Relaxed structures: CdZnSSe

In CdZnSSe, one Zn atom in 7 was replaced by Al, Ga or Ag. All runs used one cell of 28 atoms, in which the atoms and the lattice relaxed.

CdZnSSe (R3m), relaxed in PBE (GPAW):
{"group": "R3m", "cell": {"a": 4.089, "c": 20.42}, "sites": [["Cd", "3a", 0, 0, 0.5056], ["S", "3a", 0, 0, 0.6303], ["Se", "3a", 0, 0, 0.1175], ["Zn", "3a", 0, 0, 0.9966]]}

Al substituting for Zn in CdZnSSe (R3m), 1 in 7, relaxed in PBE (GPAW):
{"group": "R3", "cell": {"a": 10.899, "c": 20.429}, "sites": [["Al", "3a", 0, 0, 0.9962], ["Cd", "3a", 0, 0, 0.5058], ["Cd", "9b", 0.0502, 0.8089, 0.1716], ["Cd", "9b", 0.1464, 0.4314, 0.5051], ["S", "3a", 0, 0, 0.6308], ["S", "9b", 0.0508, 0.8135, 0.2965], ["S", "9b", 0.1508, 0.4384, 0.6316], ["Se", "3a", 0, 0, 0.1154], ["Se", "9b", 0.0492, 0.8092, 0.7842], ["Se", "9b", 0.1407, 0.4293, 0.1184], ["Zn", "9b", 0.0405, 0.8057, 0.663], ["Zn", "9b", 0.1487, 0.4305, 0.997]]}

Ga substituting for Zn in CdZnSSe (R3m), 1 in 7, relaxed in PBE (GPAW):
{"group": "R3", "cell": {"a": 10.908, "c": 20.399}, "sites": [["Cd", "3a", 0, 0, 0.4946], ["Cd", "9b", 0.0485, 0.2396, 0.1618], ["Cd", "9b", 0.141, 0.7148, 0.4946], ["Ga", "3a", 0, 0, 0.0057], ["S", "3a", 0, 0, 0.3695], ["S", "9b", 0.0503, 0.2484, 0.0364], ["S", "9b", 0.1411, 0.7116, 0.3695], ["Se", "3a", 0, 0, 0.8813], ["Se", "9b", 0.0479, 0.2377, 0.549], ["Se", "9b", 0.1437, 0.7146, 0.8816], ["Zn", "9b", 0.0435, 0.2332, 0.6704], ["Zn", "9b", 0.1433, 0.7108, 0.0031]]}

Ag substituting for Zn in CdZnSSe (R3m), 1 in 7, relaxed in PBE (GPAW):
{"group": "R3", "cell": {"a": 10.798, "c": 20.595}, "sites": [["Ag", "3a", 0, 0, 0.011], ["Cd", "3a", 0, 0, 0.4929], ["Cd", "9b", 0.0489, 0.2426, 0.1604], ["Cd", "9b", 0.1438, 0.7117, 0.4915], ["S", "3a", 0, 0, 0.3695], ["S", "9b", 0.051, 0.2551, 0.0385], ["S", "9b", 0.1385, 0.7097, 0.3682], ["Se", "3a", 0, 0, 0.8808], ["Se", "9b", 0.0522, 0.239, 0.5499], ["Se", "9b", 0.1436, 0.7144, 0.8821], ["Zn", "9b", 0.0415, 0.2358, 0.6711], ["Zn", "9b", 0.1458, 0.716, 0.0036]]}
